Computed properties of RuNiAl2 (Cmmm)

RuNiAl2 was built from RuCoAl2 (Cmmm; itself made from RuAl by substitution) by replacing Co by Ni.

We optimised the atoms and lattice with plane-wave PBEsol in VASP, keeping the symmetry. For comparison we relaxed it with the machine-learned potential SevenNet-0.

Computing times, on virtual CPUs of a shared server
Method | k-points | One run
PBEsol (VASP) | 7×7×13 | 2.9 min on 1 CPU
r2SCAN (VASP) | 7×7×13 | 9.3 min on 2 CPUs
SevenNet-0 | n/a | under 1 s on 1 CPU
One run is the wall time to compute the 8-atom cell from scratch, at fixed geometry with those k-points, plus any analysis of its bands, orbitals and charges, which differs between methods.

The density of states is a broadened average over interpolated bands, and can be 20% or more from the value at the Fermi level itself. The properties listed below are for a state with no moment on Ni.

The crystal is orthorhombic, Cmmm (No. 65), with a = 5.731 Å, b = 11.550 Å, c = 3.018 Å. Its sites are Al 4g (0.250, 0, 0), 4e (1/4, 1/4, 0); Ni 4j (0, 0.1211, 1/2); Ru 4j (0, 0.3710, 1/2).

Property | Method and value
Formation energy (eV/atom) | PBEsol gives −0.717, SevenNet-0 gives −0.745
Volume per atom (Å³) | PBEsol gives 12.49, SevenNet-0 gives 12.86
Bulk modulus (GPa) | SevenNet-0 gives 186
Density of states at E_F (states/eV per atom) | PBEsol gives 0.25

It has no band gap in PBEsol, and the states at the Fermi level are mainly Ni d and Ru d.

At 0 K, SevenNet-0 finds no imaginary vibration in a supercell of 16 atoms.